Tetragonal CuAlSn2P4 from first principles

CuAlSn2P4 was modelled from CuInSn2P4 (I-4; itself made from MgGeP2 by substitution) by replacing In by Al.

We optimised the atoms and lattice with plane-wave PBEsol in GPAW, keeping the symmetry. We then ran mBJ (VASP) and PBEsol+U (VASP; U = 7 eV on Cu d) on the result. For comparison we relaxed it with the machine-learned potential PET-MAD-S 1.6.

Computing times, on virtual CPUs of a shared server
Method | k-points | One run
PBEsol (GPAW) | 6×6×6 | 4 min on 2 CPUs
PBEsol+U (VASP) | 6×6×6 | not given
mBJ (VASP) | 6×6×6 | not given
PET-MAD-S 1.6 | n/a | under 1 s on 1 CPU
One run is the wall time to compute the 8-atom cell from scratch, at fixed geometry with those k-points, plus any analysis of its bands, orbitals and charges, which differs between methods.

The formation energy's elemental references include orthorhombic P.

The crystal is tetragonal (I-4). Its primitive cell in POSCAR format:
CuAlSn2P4
1.0
-2.7908 5.6086 -2.7908
2.7908 5.6086 2.7908
2.7908 -5.6086 -2.7908
P Cu Al Sn
4 1 1 2
Direct
0.8624 0.8396 0.461
0.3786 0.4015 0.539
0.1604 0.6214 0.0229
0.5985 0.1376 0.9771
0.5 0.5 0
0.25 0.75 0.5
0 0 0
0.75 0.25 0.5

Al has 4 P at 2.38 Å; Cu has 4 P at 2.27 Å; Sn has 4 P at 2.52 to 2.53 Å.

Band gap (eV): PBEsol gives 0.65, mBJ gives 1.22, PBEsol+U gives 0.85
Formation energy (eV/atom): PBEsol gives −0.209, PET-MAD-S 1.6 gives −0.272
Volume per atom (Å³): PBEsol gives 21.84, PET-MAD-S 1.6 gives 22.10
Bulk modulus (GPa): PET-MAD-S 1.6 gives 71
Harmonic-mean hole mass (m_e): PBEsol gives 0.15, PBEsol+U gives 0.17

In PBEsol the gap is direct; the valence edge is mainly P p and Cu d; the conduction edge is mainly P s and Sn s.

At 0 K, PET-MAD-S 1.6 finds no imaginary vibration in a supercell of 64 atoms.